Relaxed structures: BaAs3

In BaAs3, every Ba atom was replaced by Ca or Sr. Each began in the structure of BaAs3, and the atoms and the lattice relaxed within its symmetry.

BaAs3 (C2/m), relaxed in HISS+SOC:
{"group": "C2/m", "cell": {"a": 10.176, "b": 7.813, "c": 6.07, "beta": 113.45}, "sites": [["As", "4i", 0.0078, 0.5, 0.8029], ["As", "8j", 0.1392, 0.2377, 0.8193], ["Ba", "4i", 0.1631, 0, 0.3367]]}

CaAs3 (C2/m), relaxed in HSE06:
{"group": "C2/m", "cell": {"a": 9.092, "b": 7.625, "c": 5.831, "beta": 112.64}, "sites": [["As", "4i", 0.0116, 0.5, 0.217], ["As", "8j", 0.1392, 0.2338, 0.7964], ["Ca", "4i", 0.1624, 0, 0.3356]]}

CaAs3 (C2/m), relaxed in HISS+SOC:
{"group": "C2/m", "cell": {"a": 9.04, "b": 7.642, "c": 5.878, "beta": 112.75}, "sites": [["As", "4i", 0.0099, 0.5, 0.2123], ["As", "8j", 0.1402, 0.2373, 0.7978], ["Ca", "4i", 0.1618, 0, 0.3418]]}

SrAs3 (C2/m), relaxed in HISS+SOC:
{"group": "C2/m", "cell": {"a": 9.603, "b": 7.712, "c": 5.934, "beta": 113.01}, "sites": [["As", "4i", 0.0009, 0.5, 0.2064], ["As", "8j", 0.139, 0.2362, 0.8079], ["Sr", "4i", 0.163, 0, 0.3367]]}

SrAs3 (C2/m), held on the lattice of BaAs3, relaxed in r2SCAN:
{"group": "C2/m", "cell": {"a": 10.223, "b": 7.839, "c": 6.101, "beta": 113.34}, "sites": [["As", "4i", 0.0043, 0.5, 0.7966], ["As", "8j", 0.1395, 0.2368, 0.8121], ["Sr", "4i", 0.1652, 0, 0.3284]]}

SrAs3 (C2/m), held on the lattice of BaAs3, relaxed in PBEsol:
{"group": "C2/m", "cell": {"a": 10.107, "b": 7.7, "c": 5.962, "beta": 113.61}, "sites": [["As", "4i", 0.0005, 0.5, 0.2123], ["As", "8j", 0.1382, 0.2313, 0.8078], ["Sr", "4i", 0.1664, 0, 0.3282]]}

SrAs3 (C2/m), held on the lattice of BaAs3, relaxed in HSE06:
{"group": "C2/m", "cell": {"a": 10.211, "b": 7.827, "c": 6.074, "beta": 113.45}, "sites": [["As", "4i", 0.0046, 0.5, 0.7972], ["As", "8j", 0.1391, 0.2368, 0.8121], ["Sr", "4i", 0.1652, 0, 0.3269]]}

SrAs3 (C2/m), held on the lattice of BaAs3, relaxed in HISS+SOC:
{"group": "C2/m", "cell": {"a": 10.175, "b": 7.813, "c": 6.07, "beta": 113.45}, "sites": [["As", "4i", 0.006, 0.5, 0.8003], ["As", "8j", 0.1395, 0.2384, 0.8133], ["Sr", "4i", 0.1644, 0, 0.3289]]}
